Cd6S5Te (R3)

Cd6S5Te was derived from Zn6S5Te (R3; itself made from ZnS by substitution) by replacing Zn by Cd.

r2SCAN: meta-GGA DFT (VASP), gave the structure
HSE06: hybrid DFT (VASP), at the r2SCAN geometry
PBEsol: plane-wave DFT (VASP), relaxed for itself
PET-OMat-S: machine-learned potential, relaxed for itself

Computing times, on virtual CPUs of a shared AMD EPYC server
Method | k-points | One run
r2SCAN (VASP) | 5×5×5 | not given
r2SCAN (GPAW) | 5×5×5 | 8.5 min on 8 CPUs
PBEsol (VASP) | 5×5×5 | not given
HLE17 (VASP) | 5×5×5 | not given
B3LYP (VASP) | 3×3×3 | not given
HSE06 (VASP) | 3×3×3 | not given
PET-OMat-S | n/a | 2.5 s on 1 CPU
One run is the wall time to compute the 12-atom cell from scratch, at fixed geometry with those k-points, plus any analysis of its bands, orbitals and charges, which differs between methods.

Spin-orbit coupling is left out of the properties listed below, though the crystal holds Te. The formation energy's elemental references include the S8 molecule.

{"space_group": "R3 (No. 146, hexagonal axes)", "abc_angstrom": [7.346, 7.346, 20.723], "angles": [90, 90, 120], "sites": [["S", "9b", 0.3264, 0.0001, 0.041], ["S", "3a", 0, 0, 0.8723], ["S", "3a", 0, 0, 0.2132], ["Cd", "3a", 0, 0, 0.6747], ["Cd", "9b", 0.3267, 0.0234, 0.1641], ["Cd", "3a", 0, 0, 0.9959], ["Cd", "3a", 0, 0, 0.3388], ["Te", "3a", 0, 0, 0.5402]]}

Property | Method and value
Band gap (eV) | r2SCAN gives 1.37, HSE06 gives 1.88, PBEsol gives 0.86
Formation energy (eV/atom) | r2SCAN gives −0.740, PBEsol gives −0.563, PET-OMat-S gives −0.600
Volume per atom (Å³) | r2SCAN gives 26.90, PBEsol gives 26.18, PET-OMat-S gives 27.68
Bulk modulus (GPa) | PET-OMat-S gives 49
Harmonic-mean electron mass (m_e) | r2SCAN gives 0.141, PBEsol gives 0.101
Harmonic-mean hole mass (m_e) | r2SCAN gives 0.41, PBEsol gives 0.31

In r2SCAN the gap is direct; the valence edge is mainly S p and Te p; the conduction edge is mainly Cd s and S s.

At 0 K, PET-OMat-S finds no imaginary vibration at the zone centre.